Sn3GeSSe7 (Cm)

The starting structure is that of SnSe2 (P-3m1), with 1/8 of the Se replaced by S and 1/4 of the Sn replaced by Ge in one ordered arrangement.

Method
We optimised the atoms and lattice with plane-wave HSE06+D3 in VASP, keeping the symmetry. For comparison we relaxed it with r2SCAN+D3(BJ) (our DFT code) and the machine-learned potential PET-MAD-S 1.6+D3(BJ).

Computing times, on virtual CPUs of a shared AMD EPYC server
Method | k-points | One run
HSE06+D3 (VASP) | 3×3×3 | not given
r2SCAN+D3(BJ) (our DFT code) | 7×7×7 | 2.9 min on 4 CPUs
r2SCAN (our DFT code) | 7×7×7 | 4.3 min on 2 CPUs
HISS (our DFT code) | 4×4×4 | 4.4 min on 4 CPUs
PET-MAD-S 1.6+D3(BJ) | n/a | under 1 s on 1 CPU
One run is the wall time to compute the 12-atom cell from scratch, at fixed geometry with those k-points, plus any analysis of its bands, orbitals and charges, which differs between methods. Semilocal runs correct the energies, forces and stresses of HSE06+D3 (VASP) and HISS (our DFT code) for a coarse k-mesh, and a single run's time leaves them out.

The formation energy's elemental references include the S8 molecule. HSE06+D3 (VASP): In tests on layered crystals, this functional mostly had a layer's own lattice within 1%, but put the layers 2 to 3% too far apart. The HSE06+D3 k-mesh is coarse, which can put its gap about 0.1 eV off.

Structure
The crystal is monoclinic (Cm). Its primitive cell in extended XYZ format, in Å:
12
Lattice="0 -3.7394 0 -7.0701 1.8697 -0.012 -1.199 1.8697 -11.5302" pbc="T T T"
S -7.62 1.87 -9.852
Ge -2.648 0 -8.677
Se -4.721 -1.87 -1.132
Se -3.587 1.87 -10.195
Se -4.91 0 -7.516
Se -1.726 -1.87 -7.146
Se -6.46 1.87 -4.587
Se -3.171 0 -4.086
Se -0.931 -1.87 -1.668
Sn -1.268 1.87 -11.477
Sn -4.048 -1.87 -5.804
Sn -5.589 0 -2.872

Properties
Property | HSE06+D3 | r2SCAN+D3(BJ) | PET-MAD-S 1.6+D3(BJ)
Band gap (eV) | 1.19 | 0.67 | n/a
Formation energy (eV/atom) | n/a | −0.383 | −0.377
Volume per atom (Å³) | 25.40 | 25.04 | 24.86
Bulk modulus (GPa) | n/a | n/a | 38
Harmonic-mean electron mass (m_e) | n/a | 0.390 | n/a

rVV10 in our DFT code disagrees on the band gap, giving 0.00 eV.

Stability
At 0 K, PET-MAD-S 1.6+D3(BJ) finds no imaginary vibration in a supercell of 24 atoms.